Sr2Pt3LiAs4 (P-4m2)

Sr2Pt3LiAs4 was derived from Sr2Pt3ZnSb4 (P-4m2) by replacing Zn by Li, then replacing Sb by As.

We optimised the atoms and lattice with plane-wave r2SCAN in our DFT code, keeping the symmetry. For comparison we relaxed it with the hybrid HSE06 (our DFT code), PBEsol (our DFT code) and the machine-learned potential PET-OMAD-S.

Computing times, on virtual CPUs of a shared AMD EPYC server
Method | k-points | One run
r2SCAN (our DFT code) | 7×7×3 | 66 s on 1 CPU
r2SCAN (VASP) | 7×7×3 | not given
PBEsol (our DFT code) | 7×7×3 | 33 s on 1 CPU
mBEEF (VASP) | 7×7×3 | not given
r2SCAN+SOC (our DFT code) | 7×7×3 | 57 s on 2 CPUs
HSEsol (our DFT code) | 7×7×3 | 51 s on 6 CPUs
HSE06 (our DFT code) | 7×7×3 | 52 s on 6 CPUs
PET-OMAD-S | n/a | under 1 s on 1 CPU
One run is the wall time to compute the 10-atom cell from scratch, at fixed geometry with those k-points, plus any analysis of its bands, orbitals and charges, which differs between methods.

HSE06 tends to make a metal's bands too wide and its moments too large, so a GGA is often nearer to measurement. The density of states is a broadened average over interpolated bands, and can be 20% or more from the value at the Fermi level itself.

The crystal is tetragonal (P-4m2). Its primitive cell in POSCAR format:
Sr2Pt3LiAs4
1.0
4.4434 0 0
0 4.4434 0
0 0 10.154
Li Sr As Pt
1 2 4 3
Direct
0.5 0.5 0
0 0.5 0.2478
0.5 0 0.7522
0.5 0.5 0.5
0 0 0.5
0 0.5 0.8651
0.5 0 0.1349
0 0 0
0 0.5 0.6171
0.5 0 0.3829

At 0 K, PBEsol finds no imaginary vibration at the zone centre.

Property | r2SCAN | HSE06 | PBEsol | PET-OMAD-S
Formation energy (eV/atom) | −0.925 | −0.927 | −0.843 | −0.821
Volume per atom (Å³) | 20.05 | 19.86 | 19.61 | 19.58
Bulk modulus (GPa) | n/a | n/a | 97 | 95
Density of states at E_F (states/eV per atom) | 0.35 | 0.27 | 0.35 | n/a
Highest phonon at Γ (cm⁻¹) | n/a | 383 | 381 | 414

It has no band gap in r2SCAN, and the states at the Fermi level are mainly As p and Pt d. It has none in HSEsol or HSE06 either.